Relaxed structures: NbFeSb

One point defect at a time was put into NbFeSb: Fe vacancy; Sb vacancy; Fe interstitial. The perfect cell has 24 atoms. Its lattice was held, and the atoms relaxed.

A neutral Fe vacancy in NbFeSb (F-43m), 24-atom cell, spin-polarized, relaxed in PBE (VASP):
{"group": "F-43m", "cell": {"a": 11.907}, "sites": [["Fe", "4c", 0.25, 0.25, 0.25], ["Fe", "24f", 0, 0, 0.2507], ["Nb", "16e", 0.1254, 0.1254, 0.1254], ["Nb", "16e", 0.1296, 0.1296, 0.6296], ["Sb", "16e", 0.1239, 0.1239, 0.3761], ["Sb", "16e", 0.1253, 0.1253, 0.8747]]}

A neutral Sb vacancy in NbFeSb (F-43m), 24-atom cell, relaxed in PBE (VASP):
{"group": "F-43m", "cell": {"a": 11.907}, "sites": [["Fe", "16e", 0.1249, 0.1249, 0.6249], ["Fe", "16e", 0.1254, 0.1254, 0.1254], ["Nb", "4a", 0, 0, 0], ["Nb", "4b", 0, 0, 0.5], ["Nb", "24g", 0.0017, 0.25, 0.75], ["Sb", "4c", 0.25, 0.25, 0.25], ["Sb", "24f", 0, 0, 0.2484]]}

A neutral Fe interstitial in NbFeSb (F-43m), 24-atom cell, spin-polarized, relaxed in PBE (VASP):
{"group": "F-43m", "cell": {"a": 11.907}, "sites": [["Fe", "4a", 0, 0, 0], ["Fe", "4c", 0.25, 0.25, 0.25], ["Fe", "4d", 0.25, 0.25, 0.75], ["Fe", "24f", 0, 0, 0.25], ["Nb", "16e", 0.1247, 0.1247, 0.6247], ["Nb", "16e", 0.1274, 0.1274, 0.1274], ["Sb", "16e", 0.1244, 0.1244, 0.3756], ["Sb", "16e", 0.1273, 0.1273, 0.8727]]}
